Relaxed structures: Lu5Ge3C

One point defect at a time was put into Lu5Ge3C: C vacancy; Ge-on-C antisite. The perfect cell has 36 atoms. Its lattice was held, and the atoms relaxed.

Lu5Ge3C (P63/mcm), relaxed in r2SCAN:
{"group": "P6_3/mcm", "cell": {"a": 8.233, "c": 6.283}, "sites": [["C", "2b", 0, 0, 0], ["Ge", "6g", 0, 0.4094, 0.75], ["Lu", "4d", "1/3", "2/3", 0], ["Lu", "6g", 0, 0.2204, 0.25]]}

Lu5Ge3C (P63/mcm), relaxed in PBEsol:
{"group": "P6_3/mcm", "cell": {"a": 8.195, "c": 6.143}, "sites": [["C", "2b", 0, 0, 0], ["Ge", "6g", 0, 0.4074, 0.75], ["Lu", "4d", "1/3", "2/3", 0], ["Lu", "6g", 0, 0.2223, 0.25]]}

A neutral C vacancy in Lu5Ge3C (P63/mcm), 36-atom cell, relaxed in r2SCAN:
{"group": "P-31m", "cell": {"a": 8.233, "c": 12.565}, "sites": [["C", "1b", 0, 0, 0.5], ["C", "2e", 0, 0, 0.2453], ["Ge", "6k", 0, 0.399, 0.8739], ["Ge", "6k", 0, 0.4041, 0.3735], ["Lu", "2c", "1/3", "2/3", 0], ["Lu", "2d", "1/3", "2/3", 0.5], ["Lu", "4h", "1/3", "2/3", 0.2513], ["Lu", "6k", 0, 0.2232, 0.6216], ["Lu", "6k", 0, 0.2361, 0.1448]]}

A neutral C vacancy in Lu5Ge3C (P63/mcm), 36-atom cell, relaxed in PBEsol:
{"group": "P-31m", "cell": {"a": 8.195, "c": 12.286}, "sites": [["C", "1b", 0, 0, 0.5], ["C", "2e", 0, 0, 0.2441], ["Ge", "6k", 0, 0.3991, 0.8742], ["Ge", "6k", 0, 0.403, 0.3737], ["Lu", "2c", "1/3", "2/3", 0], ["Lu", "2d", "1/3", "2/3", 0.5], ["Lu", "4h", "1/3", "2/3", 0.2511], ["Lu", "6k", 0, 0.2244, 0.6224], ["Lu", "6k", 0, 0.2362, 0.1415]]}

A neutral Ge-on-C antisite in Lu5Ge3C (P63/mcm), 36-atom cell, relaxed in r2SCAN:
{"group": "P-31m", "cell": {"a": 8.233, "c": 12.565}, "sites": [["C", "1b", 0, 0, 0.5], ["C", "2e", 0, 0, 0.2625], ["Ge", "1a", 0, 0, 0], ["Ge", "6k", 0, 0.4032, 0.8668], ["Ge", "6k", 0, 0.4047, 0.3761], ["Lu", "2c", "1/3", "2/3", 0], ["Lu", "2d", "1/3", "2/3", 0.5], ["Lu", "4h", "1/3", "2/3", 0.2531], ["Lu", "6k", 0, 0.2251, 0.617], ["Lu", "6k", 0, 0.233, 0.1552]]}

A neutral Ge-on-C antisite in Lu5Ge3C (P63/mcm), 36-atom cell, relaxed in PBEsol:
{"group": "P-31m", "cell": {"a": 8.195, "c": 12.286}, "sites": [["C", "1b", 0, 0, 0.5], ["C", "2e", 0, 0, 0.2599], ["Ge", "1a", 0, 0, 0], ["Ge", "6k", 0, 0.3998, 0.8681], ["Ge", "6k", 0, 0.4035, 0.3755], ["Lu", "2c", "1/3", "2/3", 0], ["Lu", "2d", "1/3", "2/3", 0.5], ["Lu", "4h", "1/3", "2/3", 0.2525], ["Lu", "6k", 0, 0.2267, 0.6185], ["Lu", "6k", 0, 0.2371, 0.1525]]}
